Crystal record: SrGeSe2 (Pmc21)

SrGeSe2 was modelled from SrSnS2 (Cm) by replacing S by Se, then relaxing it anew from a structure of space group Pmc21, then replacing Sn by Ge.

r2SCAN: meta-GGA DFT (VASP), gave the structure
HSE06: hybrid DFT (VASP), at the r2SCAN geometry
PBEsol: plane-wave DFT (VASP), relaxed for itself
PET-OMat-S: machine-learned potential, relaxed for itself

Computing times, on virtual CPUs of a shared Intel Xeon server
Method | k-points | One run
r2SCAN (VASP) | 6×6×2 | not given
r2SCAN (GPAW) | 6×6×2 | 4 min on 4 CPUs
PBEsol (VASP) | 6×6×2 | not given
GLLB-SC (GPAW) | 6×6×2 | 2.7 min on 2 CPUs
MGGAC (VASP) | 6×6×2 | not given
HSE06 (VASP) | 3×3×1 | not given
PET-OMat-S | n/a | under 1 s on 1 CPU
One run is the wall time to compute the 8-atom cell from scratch, at fixed geometry with those k-points, plus any analysis of its bands, orbitals and charges, which differs between methods.

An atom moved by 0.9 Å as the cell relaxed, so its bonds may not be those that it was built with.

The crystal is orthorhombic, Pmc21 (No. 26), with a = 4.224 Å, b = 4.321 Å, c = 11.573 Å. Its sites are Se 2a (0, 0.267, 0.2325), 2b (1/2, 0.710, 0.4521); Sr 2a (0, 0.212, 0.5139); Ge 2b (1/2, 0.632, 0.2448).

Property | Method and value
Band gap (eV) | r2SCAN gives 0.97, HSE06 gives 1.19, PBEsol gives 0.75
Formation energy (eV/atom) | r2SCAN gives −1.277, PBEsol gives −1.139, PET-OMat-S gives −1.126
Volume per atom (Å³) | r2SCAN gives 26.41, PBEsol gives 25.22, PET-OMat-S gives 26.97
Bulk modulus (GPa) | PET-OMat-S gives 34
Harmonic-mean electron mass (m_e) | PBEsol gives 0.244
Harmonic-mean hole mass (m_e) | r2SCAN gives 0.40

In r2SCAN the gap is nearly direct in this ordered cell; the valence edge is mainly Se p and Ge s; the conduction edge is mainly Ge p. GLLB-SC in the program GPAW disagrees on the band gap, giving 1.53 eV.

At 0 K, PET-OMat-S finds no imaginary vibration in a supercell of 32 atoms.